Relaxed structures: Mg2CdZnO4

Biaxial strain was applied to Mg2CdZnO4 in the (100) plane. Positive strain is tensile. The atoms and the rest of the lattice relaxed, so that the only stress is the imposed one.

Mg2CdZnO4 (P4/mmm), relaxed in PBE (VASP):
{"group": "P4/mmm", "cell": {"a": 4.455, "c": 4.455}, "sites": [["Cd", "1c", 0.5, 0.5, 0], ["Mg", "2e", 0, 0.5, 0.5], ["O", "1b", 0, 0, 0.5], ["O", "1d", 0.5, 0.5, 0.5], ["O", "2f", 0, 0.5, 0], ["Zn", "1a", 0, 0, 0]]}

Mg2CdZnO4 (P4/mmm), -0.5% biaxial strain in the (100) plane, relaxed in PBE (VASP):
{"group": "Pmmm", "cell": {"a": 4.433, "b": 4.433, "c": 4.477}, "sites": [["Cd", "1g", 0, 0.5, 0.5], ["Mg", "1d", 0.5, 0, 0.5], ["Mg", "1f", 0.5, 0.5, 0], ["O", "1b", 0.5, 0, 0], ["O", "1c", 0, 0, 0.5], ["O", "1e", 0, 0.5, 0], ["O", "1h", 0.5, 0.5, 0.5], ["Zn", "1a", 0, 0, 0]]}

Mg2CdZnO4 (P4/mmm), -1% biaxial strain in the (100) plane, relaxed in PBE (VASP):
{"group": "Pmmm", "cell": {"a": 4.411, "b": 4.411, "c": 4.499}, "sites": [["Cd", "1g", 0, 0.5, 0.5], ["Mg", "1d", 0.5, 0, 0.5], ["Mg", "1f", 0.5, 0.5, 0], ["O", "1b", 0.5, 0, 0], ["O", "1c", 0, 0, 0.5], ["O", "1e", 0, 0.5, 0], ["O", "1h", 0.5, 0.5, 0.5], ["Zn", "1a", 0, 0, 0]]}

Mg2CdZnO4 (P4/mmm), -1.5% biaxial strain in the (100) plane, relaxed in PBE (VASP):
{"group": "Pmmm", "cell": {"a": 4.388, "b": 4.388, "c": 4.522}, "sites": [["Cd", "1g", 0, 0.5, 0.5], ["Mg", "1d", 0.5, 0, 0.5], ["Mg", "1f", 0.5, 0.5, 0], ["O", "1b", 0.5, 0, 0], ["O", "1c", 0, 0, 0.5], ["O", "1e", 0, 0.5, 0], ["O", "1h", 0.5, 0.5, 0.5], ["Zn", "1a", 0, 0, 0]]}

Mg2CdZnO4 (P4/mmm), -1.5% biaxial strain in the (100) plane, other dimensions held, relaxed in PBE (VASP):
{"group": "Pmmm", "cell": {"a": 4.388, "b": 4.388, "c": 4.455}, "sites": [["Cd", "1g", 0, 0.5, 0.5], ["Mg", "1d", 0.5, 0, 0.5], ["Mg", "1f", 0.5, 0.5, 0], ["O", "1b", 0.5, 0, 0], ["O", "1c", 0, 0, 0.5], ["O", "1e", 0, 0.5, 0], ["O", "1h", 0.5, 0.5, 0.5], ["Zn", "1a", 0, 0, 0]]}
